Relaxed structures: BaMgO2

In BaMgO2, every Ba atom was replaced by Ca or Sr. Each began in the structure of BaMgO2, and the atoms and the lattice relaxed within its symmetry.

BaMgO2 (P4/nmm), relaxed in r2SCAN-L (VASP):
{"group": "P4/nmm", "origin": 2, "cell": {"a": 3.925, "c": 7.795}, "sites": [["Ba", "2c", 0.25, 0.25, 0.6769], ["Mg", "2c", 0.25, 0.25, 0.0782], ["O", "2a", 0.25, 0.75, 0], ["O", "2c", 0.25, 0.25, 0.3385]]}

BaMgO2 (P4/nmm), relaxed in MS2 (VASP):
{"group": "P4/nmm", "origin": 2, "cell": {"a": 3.926, "c": 7.761}, "sites": [["Ba", "2c", 0.25, 0.25, 0.6769], ["Mg", "2c", 0.25, 0.25, 0.0794], ["O", "2a", 0.25, 0.75, 0], ["O", "2c", 0.25, 0.25, 0.3403]]}

BaMgO2 (P4/nmm), relaxed in PBEsol+D3(BJ) (SIESTA):
{"group": "P4/nmm", "origin": 2, "cell": {"a": 3.907, "c": 7.694}, "sites": [["Ba", "2c", 0.25, 0.25, 0.6782], ["Mg", "2c", 0.25, 0.25, 0.0814], ["O", "2a", 0.25, 0.75, 0], ["O", "2c", 0.25, 0.25, 0.3442]]}

CaMgO2 (P4/nmm), unstable to distortion according to a learned potential, relaxed in HSE06 (VASP):
{"group": "P4/nmm", "origin": 2, "cell": {"a": 3.739, "c": 7.262}, "sites": [["Ca", "2c", 0.25, 0.25, 0.6624], ["Mg", "2c", 0.25, 0.25, 0.0859], ["O", "2a", 0.25, 0.75, 0], ["O", "2c", 0.25, 0.25, 0.3584]]}

CaMgO2 (P4/nmm), unstable to distortion according to a learned potential, relaxed in r2SCAN-L (VASP):
{"group": "P4/nmm", "origin": 2, "cell": {"a": 3.728, "c": 7.242}, "sites": [["Ca", "2c", 0.25, 0.25, 0.6633], ["Mg", "2c", 0.25, 0.25, 0.0864], ["O", "2a", 0.25, 0.75, 0], ["O", "2c", 0.25, 0.25, 0.3585]]}

CaMgO2 (P4/nmm), unstable to distortion according to a learned potential, relaxed in MS2 (VASP):
{"group": "P4/nmm", "origin": 2, "cell": {"a": 3.734, "c": 7.287}, "sites": [["Ca", "2c", 0.25, 0.25, 0.6645], ["Mg", "2c", 0.25, 0.25, 0.086], ["O", "2a", 0.25, 0.75, 0], ["O", "2c", 0.25, 0.25, 0.3568]]}

CaMgO2 (P4/nmm), unstable to distortion according to a learned potential, relaxed in PBEsol+D3(BJ) (SIESTA):
{"group": "P4/nmm", "origin": 2, "cell": {"a": 3.716, "c": 7.189}, "sites": [["Ca", "2c", 0.25, 0.25, 0.6641], ["Mg", "2c", 0.25, 0.25, 0.0883], ["O", "2a", 0.25, 0.75, 0], ["O", "2c", 0.25, 0.25, 0.3617]]}

SrMgO2 (P4/nmm), unstable to distortion according to a learned potential, relaxed in r2SCAN-L (VASP):
{"group": "P4/nmm", "origin": 2, "cell": {"a": 3.812, "c": 7.511}, "sites": [["Mg", "2c", 0.25, 0.25, 0.0827], ["O", "2a", 0.25, 0.75, 0], ["O", "2c", 0.25, 0.25, 0.3484], ["Sr", "2c", 0.25, 0.25, 0.6712]]}

SrMgO2 (P4/nmm), unstable to distortion according to a learned potential, relaxed in MS2 (VASP):
{"group": "P4/nmm", "origin": 2, "cell": {"a": 3.816, "c": 7.512}, "sites": [["Mg", "2c", 0.25, 0.25, 0.0829], ["O", "2a", 0.25, 0.75, 0], ["O", "2c", 0.25, 0.25, 0.3487], ["Sr", "2c", 0.25, 0.25, 0.6712]]}

SrMgO2 (P4/nmm), unstable to distortion according to a learned potential, relaxed in PBEsol+D3(BJ) (SIESTA):
{"group": "P4/nmm", "origin": 2, "cell": {"a": 3.79, "c": 7.435}, "sites": [["Mg", "2c", 0.25, 0.25, 0.0851], ["O", "2a", 0.25, 0.75, 0], ["O", "2c", 0.25, 0.25, 0.3524], ["Sr", "2c", 0.25, 0.25, 0.6721]]}

SrMgO2 (P4/nmm), held on the lattice of BaMgO2, relaxed in HSE06 (VASP):
{"group": "P4/nmm", "origin": 2, "cell": {"a": 3.925, "c": 7.783}, "sites": [["Mg", "2c", 0.25, 0.25, 0.081], ["O", "2a", 0.25, 0.75, 0], ["O", "2c", 0.25, 0.25, 0.3471], ["Sr", "2c", 0.25, 0.25, 0.6666]]}

SrMgO2 (P4/nmm), held on the lattice of BaMgO2, relaxed in r2SCAN-L (VASP):
{"group": "P4/nmm", "origin": 2, "cell": {"a": 3.925, "c": 7.795}, "sites": [["Mg", "2c", 0.25, 0.25, 0.0805], ["O", "2a", 0.25, 0.75, 0], ["O", "2c", 0.25, 0.25, 0.3461], ["Sr", "2c", 0.25, 0.25, 0.6669]]}

SrMgO2 (P4/nmm), held on the lattice of BaMgO2, relaxed in MS2 (VASP):
{"group": "P4/nmm", "origin": 2, "cell": {"a": 3.926, "c": 7.761}, "sites": [["Mg", "2c", 0.25, 0.25, 0.0812], ["O", "2a", 0.25, 0.75, 0], ["O", "2c", 0.25, 0.25, 0.3468], ["Sr", "2c", 0.25, 0.25, 0.6672]]}

SrMgO2 (P4/nmm), held on the lattice of BaMgO2, relaxed in PBEsol+D3(BJ) (SIESTA):
{"group": "P4/nmm", "origin": 2, "cell": {"a": 3.907, "c": 7.695}, "sites": [["Mg", "2c", 0.25, 0.25, 0.0833], ["O", "2a", 0.25, 0.75, 0], ["O", "2c", 0.25, 0.25, 0.3505], ["Sr", "2c", 0.25, 0.25, 0.6676]]}
